Relaxed structures: Cd2Zn2PbGeO8

Shear strain was applied to Cd2Zn2PbGeO8 between [100] and [010]. The strain is the decrease of the right angle between them, in hundredths of a radian. Indices refer to the conventional cell of the ordered crystal (Pmm2). Only the atoms relaxed in the strained cells.

Cd2Zn2PbGeO8 (Pmm2), +1.5% shear strain between [100] and [010], relaxed in PBE:
{"group": "P2", "cell": {"a": 3.283, "b": 8.932, "c": 6.265, "beta": 90.86}, "sites": [["Cd", "2e", 0.4996, 0.5081, 0.7477], ["Ge", "1b", 0, 0.7818, 0.5], ["O", "1a", 0, 0.4651, 0], ["O", "1a", 0, 0.9813, 0], ["O", "1b", 0, 0.5679, 0.5], ["O", "1b", 0, 0.9848, 0.5], ["O", "2e", 0.4955, 0.2414, 0.7558], ["O", "2e", 0.4997, 0.7678, 0.7071], ["Pb", "1a", 0, 0.2146, 0], ["Zn", "1c", 0.5, 0.8683, 0], ["Zn", "1d", 0.5, 0.1017, 0.5]]}

Cd2Zn2PbGeO8 (Pmm2), +3% shear strain between [100] and [010], relaxed in PBE:
{"group": "P2", "cell": {"a": 3.283, "b": 8.932, "c": 6.266, "beta": 91.72}, "sites": [["Cd", "2e", 0.4991, 0.5081, 0.7477], ["Ge", "1b", 0, 0.7819, 0.5], ["O", "1a", 0, 0.465, 0], ["O", "1a", 0, 0.9813, 0], ["O", "1b", 0, 0.5679, 0.5], ["O", "1b", 0, 0.9848, 0.5], ["O", "2e", 0.4909, 0.2414, 0.7557], ["O", "2e", 0.4994, 0.7678, 0.7072], ["Pb", "1a", 0, 0.2146, 0], ["Zn", "1c", 0.5, 0.8683, 0], ["Zn", "1d", 0.5, 0.1017, 0.5]]}

Cd2Zn2PbGeO8 (Pmm2), +4.5% shear strain between [100] and [010], relaxed in PBE:
{"group": "P2", "cell": {"a": 3.283, "b": 8.932, "c": 6.266, "beta": 92.58}, "sites": [["Cd", "2e", 0.4987, 0.508, 0.7477], ["Ge", "1b", 0, 0.782, 0.5], ["O", "1a", 0, 0.4648, 0], ["O", "1a", 0, 0.9813, 0], ["O", "1b", 0, 0.568, 0.5], ["O", "1b", 0, 0.9849, 0.5], ["O", "2e", 0.4864, 0.2413, 0.7556], ["O", "2e", 0.4992, 0.7679, 0.7074], ["Pb", "1a", 0, 0.2145, 0], ["Zn", "1c", 0.5, 0.8683, 0], ["Zn", "1d", 0.5, 0.1018, 0.5]]}
